Relaxed structures: NiCu

A uniaxial stress strained NiCu along [010]. Positive strain is tensile. Indices refer to the conventional cell of the ordered crystal (C2/m). On the cubic axes of the simpler crystal in which Ni and Cu aren't told apart, [010] is of the type <110>. The atoms and the rest of the lattice relaxed, so that the only stress is the imposed one.

NiCu (C2/m), relaxed in LDA (VASP):
{"group": "C2/m", "cell": {"a": 8.115, "b": 2.454, "c": 4.26, "beta": 100.01}, "sites": [["Cu", "4i", 0.1238, 0, 0.3765], ["Ni", "4i", 0.1269, 0.5, 0.8823]]}

NiCu (C2/m), relaxed in r2SCAN (VASP):
{"group": "C2/m", "cell": {"a": 8.231, "b": 2.488, "c": 4.323, "beta": 99.96}, "sites": [["Cu", "4i", 0.1237, 0, 0.3763], ["Ni", "4i", 0.127, 0.5, 0.8826]]}

NiCu (C2/m), -2.4% uniaxial strain along [010], relaxed in LDA (VASP):
{"group": "C2/m", "cell": {"a": 8.129, "b": 2.395, "c": 4.307, "beta": 99.09}, "sites": [["Cu", "4i", 0.1237, 0, 0.3763], ["Ni", "4i", 0.127, 0.5, 0.8823]]}

NiCu (C2/m), -1.2% uniaxial strain along [010], relaxed in LDA (VASP):
{"group": "C2/m", "cell": {"a": 8.122, "b": 2.424, "c": 4.284, "beta": 99.54}, "sites": [["Cu", "4i", 0.1237, 0, 0.3764], ["Ni", "4i", 0.1269, 0.5, 0.8823]]}

NiCu (C2/m), +1.2% uniaxial strain along [010], relaxed in LDA (VASP):
{"group": "C2/m", "cell": {"a": 8.111, "b": 2.483, "c": 4.236, "beta": 100.53}, "sites": [["Cu", "4i", 0.1238, 0, 0.3766], ["Ni", "4i", 0.1269, 0.5, 0.8823]]}

NiCu (C2/m), +2.4% uniaxial strain along [010], relaxed in LDA (VASP):
{"group": "C2/m", "cell": {"a": 8.107, "b": 2.513, "c": 4.21, "beta": 101.08}, "sites": [["Cu", "4i", 0.1238, 0, 0.3766], ["Ni", "4i", 0.1269, 0.5, 0.8823]]}

NiCu (C2/m), +2.4% uniaxial strain along [010], relaxed in r2SCAN (VASP):
{"group": "C2/m", "cell": {"a": 8.224, "b": 2.548, "c": 4.274, "beta": 101.07}, "sites": [["Cu", "4i", 0.1237, 0, 0.3767], ["Ni", "4i", 0.1269, 0.5, 0.8828]]}

NiCu (C2/m), +2.4% uniaxial strain along [010], other dimensions held, relaxed in LDA (VASP):
{"group": "C2/m", "cell": {"a": 8.116, "b": 2.513, "c": 4.26, "beta": 100.01}, "sites": [["Cu", "4i", 0.1238, 0, 0.3764], ["Ni", "4i", 0.127, 0.5, 0.8827]]}
